Relaxed structures: PdIn

One point defect at a time was put into PdIn: In vacancy (next to 6 Pd); In vacancy (next to 5 In and 6 Pd); Pd-on-In antisite (next to 5 In and 6 Pd). The perfect cell has 30 atoms. Its lattice was held, and the atoms relaxed.

PdIn (C2/m), relaxed in r2SCAN+rVV10:
{"group": "C2/m", "cell": {"a": 13.078, "b": 4.408, "c": 7.542, "beta": 122.18}, "sites": [["In", "2d", 0, 0.5, 0.5], ["In", "4i", 0.1274, 0.5, 0.2426], ["In", "4i", 0.1507, 0, 0.85], ["Pd", "2a", 0, 0, 0], ["Pd", "4i", 0.1063, 0, 0.4467], ["Pd", "4i", 0.2407, 0.5, 0.7295]]}

A neutral In vacancy (next to 6 Pd) in PdIn (C2/m), 30-atom cell, relaxed in r2SCAN:
{"group": "C2/m", "cell": {"a": 13.152, "b": 13.273, "c": 7.586, "beta": 122.22}, "sites": [["In", "4h", 0, 0.1667, 0.5], ["In", "4i", 0.1242, 0.5, 0.2655], ["In", "4i", 0.152, 0, 0.8541], ["In", "8j", 0.1288, 0.167, 0.2401], ["In", "8j", 0.1413, 0.3458, 0.8353], ["Pd", "2a", 0, 0, 0], ["Pd", "4g", 0, 0.3357, 0], ["Pd", "4i", 0.1056, 0, 0.4479], ["Pd", "4i", 0.2392, 0.5, 0.7207], ["Pd", "8j", 0.1088, 0.3296, 0.4498], ["Pd", "8j", 0.243, 0.1642, 0.7385]]}

A neutral In vacancy (next to 6 Pd) in PdIn (C2/m), 30-atom cell, relaxed in PBEsol:
{"group": "C2/m", "cell": {"a": 13.06, "b": 13.216, "c": 7.518, "beta": 122.24}, "sites": [["In", "4h", 0, 0.1664, 0.5], ["In", "4i", 0.1225, 0.5, 0.2633], ["In", "4i", 0.1521, 0, 0.8541], ["In", "8j", 0.1289, 0.1669, 0.2409], ["In", "8j", 0.1425, 0.3451, 0.8374], ["Pd", "2a", 0, 0, 0], ["Pd", "4g", 0, 0.3347, 0], ["Pd", "4i", 0.1066, 0, 0.4484], ["Pd", "4i", 0.2386, 0.5, 0.7186], ["Pd", "8j", 0.1081, 0.3299, 0.4501], ["Pd", "8j", 0.2433, 0.164, 0.7346]]}

A neutral In vacancy (next to 5 In and 6 Pd) in PdIn (C2/m), 30-atom cell, relaxed in r2SCAN:
29
Lattice="-4.037 0 6.4226 6.5758 6.6366 -0.0075 -6.5758 6.6366 0.0075" pbc="T T T"
Pd -6.559 6.637 0.007
In -2.629 4.489 0.911
In -2.629 8.784 0.911
In 4.023 6.637 0.956
In 0.698 2.223 1.543
In 0.698 11.05 1.543
In 0.696 6.637 1.587
Pd 2.335 4.423 1.734
Pd 2.335 8.85 1.734
Pd -4.282 6.637 1.785
Pd -0.456 4.409 2.842
Pd -0.456 8.864 2.842
Pd -6.95 6.637 2.863
In -2.034 6.637 3.215
In -2.013 2.118 3.34
In -2.013 11.156 3.34
Pd -3.586 4.409 3.545
Pd 2.889 6.637 3.507
Pd -3.586 8.864 3.545
Pd -6.291 4.344 4.654
Pd 0.219 6.637 4.67
Pd -6.291 8.929 4.654
In -4.858 6.637 4.844
In -4.702 2.191 4.888
In -4.702 11.082 4.888
In -1.443 4.437 5.459
In -1.443 8.836 5.459
Pd -4.044 4.463 6.415
Pd -4.044 8.81 6.415

A neutral In vacancy (next to 5 In and 6 Pd) in PdIn (C2/m), 30-atom cell, relaxed in PBEsol:
29
Lattice="-4.0061 0 6.3616 6.5299 6.6081 -0.0046 -6.5299 6.6081 0.0046" pbc="T T T"
In -2.616 4.476 0.892
In 3.998 6.608 0.949
In -2.616 8.74 0.892
In 0.687 2.211 1.531
In 0.687 11.005 1.531
In 0.688 6.608 1.565
Pd 2.303 4.404 1.739
Pd 2.303 8.813 1.739
Pd -4.265 6.608 1.776
Pd -0.45 4.393 2.821
Pd -6.905 6.608 2.842
Pd -0.45 8.823 2.821
In -2.019 6.608 3.185
In -2 2.114 3.311
In -2 11.102 3.311
Pd -3.561 4.392 3.505
Pd 2.875 6.608 3.477
Pd -3.561 8.824 3.505
Pd -6.231 4.327 4.588
Pd 0.232 6.608 4.612
Pd -6.231 8.889 4.588
In -4.666 2.181 4.841
In -4.813 6.608 4.799
In -4.666 11.036 4.841
In -1.425 4.419 5.415
In -1.425 8.797 5.415
Pd -4.011 4.438 6.353
Pd -10.509 6.608 6.362
Pd -4.011 8.778 6.353

A neutral Pd-on-In antisite (next to 5 In and 6 Pd) in PdIn (C2/m), 30-atom cell, relaxed in r2SCAN:
30
Lattice="-4.037 0 6.4226 6.5758 6.6366 -0.0075 -6.5758 6.6366 0.0075" pbc="T T T"
In -2.67 4.557 0.869
In -2.67 8.717 0.869
In 4.025 6.637 0.965
In 0.687 2.237 1.541
In 0.687 11.037 1.541
In 0.702 6.637 1.609
Pd 2.337 4.417 1.736
Pd 2.337 8.857 1.736
Pd -4.304 6.637 1.811
Pd -0.501 4.418 2.829
Pd -6.965 6.637 2.812
Pd -0.501 8.855 2.829
In -2.049 6.637 3.245
In -2.024 2.113 3.362
In -2.024 11.16 3.362
Pd 2.889 6.637 3.53
Pd -3.572 4.399 3.55
Pd -3.572 8.874 3.55
Pd -6.282 4.329 4.624
Pd -6.282 8.945 4.624
Pd 0.214 6.637 4.687
In -4.711 2.192 4.889
In -4.868 6.637 4.851
In -4.711 11.081 4.889
In -1.445 4.441 5.468
Pd -7.807 6.637 5.476
In -1.445 8.832 5.468
Pd -4.049 4.467 6.421
Pd -10.565 6.637 6.42
Pd -4.049 8.806 6.421

A neutral Pd-on-In antisite (next to 5 In and 6 Pd) in PdIn (C2/m), 30-atom cell, relaxed in PBEsol:
30
Lattice="-4.0061 0 6.3616 6.5299 6.6081 -0.0046 -6.5299 6.6081 0.0046" pbc="T T T"
In -2.652 4.54 0.854
In -2.652 8.676 0.854
In 3.999 6.608 0.958
In 0.678 2.224 1.523
In 0.678 10.993 1.523
In 0.695 6.608 1.587
Pd 2.305 4.398 1.742
Pd 2.305 8.818 1.742
Pd -4.282 6.608 1.797
Pd -0.488 4.399 2.811
Pd -6.914 6.608 2.79
Pd -0.488 8.818 2.811
In -2.031 6.608 3.212
In -2.011 2.107 3.334
In -2.011 11.109 3.334
Pd -3.547 4.382 3.508
Pd 2.874 6.608 3.502
Pd -3.547 8.834 3.508
Pd -6.225 4.325 4.56
Pd 0.226 6.608 4.63
Pd -6.225 8.891 4.56
In -4.68 2.186 4.841
In -4.817 6.608 4.809
In -4.68 11.03 4.841
In -1.429 4.421 5.424
Pd -7.771 6.608 5.419
In -1.429 8.795 5.424
Pd -4.017 4.443 6.359
Pd -10.482 6.608 6.351
Pd -4.017 8.773 6.359

A neutral Pd-on-In antisite (next to 5 In and 6 Pd) in PdIn (C2/m), 30-atom cell, relaxed in r2SCAN+rVV10:
30
Lattice="-4.0117 0 6.3866 6.5389 6.6114 -0.0047 -6.5389 6.6114 0.0047" pbc="T T T"
In -2.658 4.538 0.863
In -2.658 8.685 0.863
In 4.001 6.611 0.959
In 0.679 2.226 1.528
In 0.679 10.996 1.528
In 0.698 6.611 1.593
Pd 2.321 4.399 1.734
Pd 2.321 8.824 1.734
Pd -4.285 6.611 1.808
Pd -0.492 4.402 2.814
Pd -6.93 6.611 2.799
Pd -0.492 8.821 2.814
In -2.035 6.611 3.226
In -2.012 2.111 3.34
In -2.012 11.112 3.34
Pd -3.553 4.384 3.529
Pd 2.88 6.611 3.513
Pd -3.553 8.838 3.529
Pd -6.243 4.316 4.59
Pd -6.243 8.907 4.59
Pd 0.221 6.611 4.655
In -4.833 6.611 4.829
In -4.681 2.185 4.864
In -4.681 11.038 4.864
In -1.43 4.425 5.44
In -1.43 8.798 5.44
Pd -7.764 6.611 5.451
Pd -4.024 4.45 6.384
Pd -10.499 6.611 6.379
Pd -4.024 8.773 6.384
